Relaxed structures: SnGeSi12

Biaxial strain was applied to SnGeSi12 in the (0001) plane. Positive strain is tensile. Indices refer to the conventional cell of the ordered crystal (R3m). The atoms and the rest of the lattice relaxed, so that the only stress is the imposed one.

SnGeSi12 (R3m), -1.5% biaxial strain in the (0001) plane, relaxed in PBEsol (VASP):
{"group": "R3m", "cell": {"a": 3.843, "c": 67.689}, "sites": [["Ge", "3a", 0, 0, 0.2138], ["Si", "3a", 0, 0, 0.0743], ["Si", "3a", 0, 0, 0.1091], ["Si", "3a", 0, 0, 0.2493], ["Si", "3a", 0, 0, 0.3962], ["Si", "3a", 0, 0, 0.5002], ["Si", "3a", 0, 0, 0.5349], ["Si", "3a", 0, 0, 0.6404], ["Si", "3a", 0, 0, 0.6749], ["Si", "3a", 0, 0, 0.7873], ["Si", "3a", 0, 0, 0.822], ["Si", "3a", 0, 0, 0.9274], ["Si", "3a", 0, 0, 0.9622], ["Sn", "3a", 0, 0, 0.3581]]}

SnGeSi12 (R3m), -0.75% biaxial strain in the (0001) plane, relaxed in PBEsol (VASP):
{"group": "R3m", "cell": {"a": 3.873, "c": 67.436}, "sites": [["Ge", "3a", 0, 0, 0.7863], ["Si", "3a", 0, 0, 0.0377], ["Si", "3a", 0, 0, 0.0726], ["Si", "3a", 0, 0, 0.1779], ["Si", "3a", 0, 0, 0.2128], ["Si", "3a", 0, 0, 0.325], ["Si", "3a", 0, 0, 0.3596], ["Si", "3a", 0, 0, 0.465], ["Si", "3a", 0, 0, 0.4999], ["Si", "3a", 0, 0, 0.6038], ["Si", "3a", 0, 0, 0.7507], ["Si", "3a", 0, 0, 0.8909], ["Si", "3a", 0, 0, 0.9258], ["Sn", "3a", 0, 0, 0.642]]}

SnGeSi12 (R3m), +0.75% biaxial strain in the (0001) plane, relaxed in PBEsol (VASP):
{"group": "R3m", "cell": {"a": 3.931, "c": 66.951}, "sites": [["Ge", "3a", 0, 0, 0.2136], ["Si", "3a", 0, 0, 0.0741], ["Si", "3a", 0, 0, 0.1093], ["Si", "3a", 0, 0, 0.2495], ["Si", "3a", 0, 0, 0.3964], ["Si", "3a", 0, 0, 0.5], ["Si", "3a", 0, 0, 0.5351], ["Si", "3a", 0, 0, 0.6403], ["Si", "3a", 0, 0, 0.6752], ["Si", "3a", 0, 0, 0.787], ["Si", "3a", 0, 0, 0.8222], ["Si", "3a", 0, 0, 0.9273], ["Si", "3a", 0, 0, 0.9625], ["Sn", "3a", 0, 0, 0.3577]]}

SnGeSi12 (R3m), +1.5% biaxial strain in the (0001) plane, relaxed in PBEsol (VASP):
{"group": "R3m", "cell": {"a": 3.96, "c": 66.724}, "sites": [["Ge", "3a", 0, 0, 0.7864], ["Si", "3a", 0, 0, 0.0374], ["Si", "3a", 0, 0, 0.0727], ["Si", "3a", 0, 0, 0.1777], ["Si", "3a", 0, 0, 0.2131], ["Si", "3a", 0, 0, 0.3246], ["Si", "3a", 0, 0, 0.3597], ["Si", "3a", 0, 0, 0.4649], ["Si", "3a", 0, 0, 0.5001], ["Si", "3a", 0, 0, 0.6037], ["Si", "3a", 0, 0, 0.7504], ["Si", "3a", 0, 0, 0.8907], ["Si", "3a", 0, 0, 0.9261], ["Sn", "3a", 0, 0, 0.6425]]}

SnGeSi12 (R3m), +1.5% biaxial strain in the (0001) plane, relaxed in r2SCAN (VASP):
{"group": "R3m", "cell": {"a": 3.972, "c": 66.884}, "sites": [["Ge", "3a", 0, 0, 0.7864], ["Si", "3a", 0, 0, 0.0373], ["Si", "3a", 0, 0, 0.0726], ["Si", "3a", 0, 0, 0.1778], ["Si", "3a", 0, 0, 0.213], ["Si", "3a", 0, 0, 0.3246], ["Si", "3a", 0, 0, 0.3596], ["Si", "3a", 0, 0, 0.4648], ["Si", "3a", 0, 0, 0.5], ["Si", "3a", 0, 0, 0.6038], ["Si", "3a", 0, 0, 0.7503], ["Si", "3a", 0, 0, 0.8908], ["Si", "3a", 0, 0, 0.9261], ["Sn", "3a", 0, 0, 0.6427]]}

SnGeSi12 (R3m), +1.5% biaxial strain in the (0001) plane, other dimensions held, relaxed in PBEsol (VASP):
{"group": "R3m", "cell": {"a": 3.96, "c": 67.189}, "sites": [["Ge", "3a", 0, 0, 0.7864], ["Si", "3a", 0, 0, 0.0374], ["Si", "3a", 0, 0, 0.0727], ["Si", "3a", 0, 0, 0.1778], ["Si", "3a", 0, 0, 0.213], ["Si", "3a", 0, 0, 0.3247], ["Si", "3a", 0, 0, 0.3596], ["Si", "3a", 0, 0, 0.4649], ["Si", "3a", 0, 0, 0.5], ["Si", "3a", 0, 0, 0.6037], ["Si", "3a", 0, 0, 0.7504], ["Si", "3a", 0, 0, 0.8908], ["Si", "3a", 0, 0, 0.926], ["Sn", "3a", 0, 0, 0.6424]]}
